Crystal record: NbMoO (P3m1)

NbMoO was derived from NbMoN (P3m1; itself made from Nb2N by substitution) by replacing N by O.

Method
We optimised the atoms and lattice with plane-wave r2SCAN in our DFT code, keeping the symmetry. For comparison we relaxed it with PBEsol (our DFT code).

Computing times, on virtual CPUs of a shared Intel Xeon (Granite Rapids) server
Method | k-points | One run
r2SCAN (our DFT code) | 13×13×8 | 47 s on 1 CPU
r2SCAN (VASP) | 13×13×8 | not given
PBEsol (our DFT code) | 13×13×8 | 29 s on 1 CPU
r2SCAN+rVV10 (our DFT code) | 13×13×8 | 20 s on 1 CPU
One run is the wall time to compute the 3-atom cell from scratch, at fixed geometry with those k-points, plus any analysis of its bands, orbitals and charges, which differs between methods.

The cell's proportions changed by 35% as it relaxed. A machine-learned potential finds that this structure, once disturbed, distorts and gains at least 148 meV per atom. The plasma energy is the unscreened one, from the bands' slopes on the Fermi surface, which was sampled on a fine grid of its own, and not on the k-mesh. It is not the plasmon's energy, which is shifted by transitions between bands. Among metals that have been measured, Drude fits to optical data mostly come within 10% of such values for simple and noble metals. They are up to about 40% lower for transition metals and their compounds, and lower still for strongly correlated ones. The mean over directions is a root mean square, and can be far from the value in any one direction: here the values in the basal plane and along c differ by a factor of up to 4.5. The product ρλ of resistivity and mean free path follows from the Fermi surface alone, which was sampled on a fine grid of its own, and not on the k-mesh. It assumes one mean free path λ for all electrons, and gives neither ρ nor λ by itself. The smaller it is, the less resistivity a thin film's or wire's surfaces add. As a guide to real films it is rough: among metals that have been measured, fits to resistivity against thickness match it for some, and are larger for most, at times tenfold. The mean over directions is a harmonic one, and can be far from the value in any one direction: here the values in the basal plane and along c differ more than tenfold.

Structure
The crystal is trigonal, P3m1 (No. 156), with a = 2.799 Å, c = 5.684 Å. Its sites are O 1a (0, 0, 0.496); Nb 1b (1/3, 2/3, 0.777); Mo 1c (2/3, 1/3, 0.226).

Properties
Method | Formation energy (eV/atom) | Volume per atom (Å³) | Drude plasma energy (mean over directions), in eV | Resistivity times mean free path, ρλ (mean over directions), in 10⁻¹⁶ Ω m²
r2SCAN | −0.898 | 12.85 | 5.72 | 8.35
PBEsol | −0.837 | 12.59 | 5.55 | 8.09

It has no band gap in r2SCAN, and the states at the Fermi level are mainly Mo d and Nb d.

Stability
At 0 K, PBEsol finds it unstable, with imaginary vibration at the zone centre (down to 32i cm⁻¹).